Relaxed structures: InGa2P2Bi

One point defect at a time was put into InGa2P2Bi: Bi-on-Ga antisite (next to 3 Bi and 1 P); Ga interstitial. The perfect cell has 24 atoms. Its lattice was held, and the atoms relaxed.

A neutral Bi-on-Ga antisite (next to 3 Bi and 1 P) in InGa2P2Bi (P3m1), 24-atom cell, relaxed in PBEsol (VASP):
24
Lattice="8.2978 0 0 -4.1489 7.1861 0 0 0 10.2328" pbc="T T T"
Ga 2.337 3.493 0.239
Bi 7.351 0.502 0.421
Ga -1.802 3.396 0.405
Ga 0.13 7.071 0.398
P 2.148 3.551 2.606
P -1.973 3.516 2.732
P 0.112 7.137 2.732
P -4.048 7.126 2.846
Ga 4.183 2.376 3.311
Ga 0.119 2.333 3.408
Ga -1.967 5.925 3.352
Ga 2.188 5.911 3.409
P 4.204 2.365 5.652
P -2.05 5.965 5.715
P 0.106 2.395 5.76
P 2.117 5.898 5.761
In 6.328 1.138 6.449
In 2.158 1.164 6.622
In 4.204 4.735 6.634
In -0.003 4.786 6.582
Bi 4.969 1.906 8.9
Bi 0.183 4.698 9.443
Bi 1.885 0.944 9.553
Bi 4.395 5.054 9.558

A neutral Ga interstitial in InGa2P2Bi (P3m1), 24-atom cell, relaxed in PBEsol (VASP):
25
Lattice="8.2978 0 0 -4.1489 7.1861 0 0 0 10.2328" pbc="T T T"
Ga -2.177 3.892 0.098
Ga 4.213 0.057 0.209
Ga 0.333 0.659 0.425
Ga 1.782 2.709 0.522
P 4.169 0.132 2.542
P -2.006 3.728 2.466
P 2.106 3.676 2.637
P 0.023 0.107 2.663
Ga 4.236 2.545 3.153
Ga -2.032 6.074 3.227
Ga 2.083 6.099 3.177
Ga 0.035 2.506 3.316
P 4.316 2.552 5.479
P 2.13 6.085 5.539
P -2.019 6.144 5.583
P 0.093 2.521 5.661
In 6.31 1.287 6.384
In 2.261 1.41 6.436
In 0.058 4.933 6.438
In 4.19 4.895 6.471
Ga 3.341 2.016 8.899
Bi -2.223 6.551 8.889
Bi 6.335 1.371 9.293
Bi 0.371 4.691 9.351
Bi 3.561 4.803 9.425
